Relaxed structures: Li3PO4

In Li3PO4, one P atom in 4 was replaced by Si or As. All runs used one cell of 32 atoms, in which the atoms and the lattice relaxed.

Li3PO4 (Pmn21), relaxed in PBE (VASP):
{"group": "Pmn2_1", "cell": {"a": 6.148, "b": 5.275, "c": 4.898}, "sites": [["Li", "2a", 0, 0.1555, 0.4906], ["Li", "4b", 0.2473, 0.3267, 0.9913], ["O", "2a", 0, 0.1048, 0.8972], ["O", "2a", 0, 0.819, 0.3166], ["O", "4b", 0.2081, 0.6861, 0.8927], ["P", "2a", 0, 0.8245, 0.9987]]}

Si substituting for P in Li3PO4 (Pmn21), 1 in 4, spin-polarized, relaxed in PBE (VASP):
32
Lattice="0 5.3101 4.903 0 -5.3243 4.9182 6.162 -0.0071 4.9106" pbc="T T T"
Li 0.003 -0.829 2.509
O 1.8 -1.658 2.966
Li 1.524 -1.764 4.933
Li 3.081 0.802 4.934
P 0.003 0.923 4.918
Li 1.513 3.552 4.954
O 0.005 -0.559 5.409
O 1.286 1.647 5.436
O 4.876 1.647 5.436
O 1.268 -3.658 5.457
O 3.081 -0.967 5.745
Li 1.544 -3.591 7.43
Li 4.618 -3.591 7.43
Si 3.081 -0.934 7.387
Li 1.566 1.749 7.418
Li 4.596 1.749 7.418
P 3.081 4.38 7.351
O 3.081 -4.771 7.851
O 1.716 -1.7 7.893
O 4.446 -1.7 7.893
O 3.081 0.613 7.944
O 4.362 3.652 7.869
O 0.009 0.951 8.273
O 6.153 0.951 8.273
P 6.159 -4.401 9.836
Li 4.638 3.546 9.836
Li 4.649 -1.772 9.872
Li 3.081 0.819 9.891
O 6.157 4.751 10.312
O 4.894 1.652 10.36
O 3.081 -0.985 10.71
Li 6.159 -0.843 12.331

As substituting for P in Li3PO4 (Pmn21), 1 in 4, relaxed in PBE (VASP):
32
Lattice="0 5.3214 4.934 0 -5.3151 4.9272 6.1957 0.0032 4.9306" pbc="T T T"
Li 0.027 -0.819 2.516
Li 1.507 -1.743 4.931
Li 3.098 0.847 4.925
P 0.003 0.929 4.949
Li 1.506 3.571 5.017
O 1.27 -3.646 5.464
O 0.003 -0.548 5.455
O 6.193 -0.548 5.455
O 1.286 1.657 5.467
O 4.91 1.657 5.467
O 3.098 -0.966 5.692
Li 1.533 -3.609 7.434
Li 4.663 -3.609 7.434
As 3.098 -0.924 7.411
Li 1.542 1.773 7.444
Li 4.654 1.773 7.444
P 3.098 4.397 7.379
O 3.098 -4.754 7.855
O 1.814 3.673 7.898
O 4.381 3.673 7.898
O 1.684 -1.734 7.975
O 4.511 -1.734 7.975
O 3.098 0.707 7.96
O 0.004 0.952 8.32
O 6.192 0.952 8.32
P 6.192 -4.386 9.876
Li 4.69 -1.744 9.944
Li 3.098 0.868 9.949
Li 4.689 3.579 9.865
O 4.926 1.675 10.398
O 3.098 -0.955 10.746
Li 6.169 -0.812 12.377
